Pt2NiB3 (Cmcm)

Pt2NiB3 was built from Fe2NiB3 (Cmcm; itself made from FeB by substitution) by replacing Fe by Pt.

How was it computed?
Structure relaxed by PBE in a DFT program. Relaxed separately: the machine-learned potential PET-OMat-S.

Computing times, on virtual CPUs of a shared Intel Xeon (Granite Rapids) server
Method | k-points | One run
PBE | 11×11×3 | 2.2 min on 1 CPU
r2SCAN | 11×11×3 | 60 s on 1 CPU
PET-OMat-S | n/a | under 1 s on 1 CPU
One run is the wall time to compute the 12-atom cell from scratch, at fixed geometry with those k-points, plus any analysis of its bands, orbitals and charges, which differs between methods.

A machine-learned potential finds that this structure, once disturbed, distorts and gains at least 106 meV per atom. The density of states is a broadened average over interpolated bands, and can be 20% or more from the value at the Fermi level itself. The properties listed below are for a state with no moment on Ni.

What does the calculation predict?
Property | Method and value
Formation energy (eV/atom) | PBE gives 0.003, PET-OMat-S gives 0.006
Volume per atom (Å³) | PBE gives 10.04, PET-OMat-S gives 10.03
Density of states within 0.4 eV of E_F (states/eV per atom) | PBE gives 0.39

It has no band gap in PBE, and the states at the Fermi level are mainly B p, Pt d and Ni d.

What is known of its stability?
At 0 K, PET-OMat-S finds it unstable, with imaginary vibration in a supercell of 48 atoms (down to 69i cm⁻¹).

Where are the atoms?
The crystal is orthorhombic, Cmcm (No. 63), with a = 3.361 Å, b = 7.591 Å, c = 9.446 Å. Its sites are B 8f (0, 0.445, 0.087), 4c (0, 0.564, 1/4); Pt 8f (0, 0.158, 0.089); Ni 4c (0, 0.143, 3/4).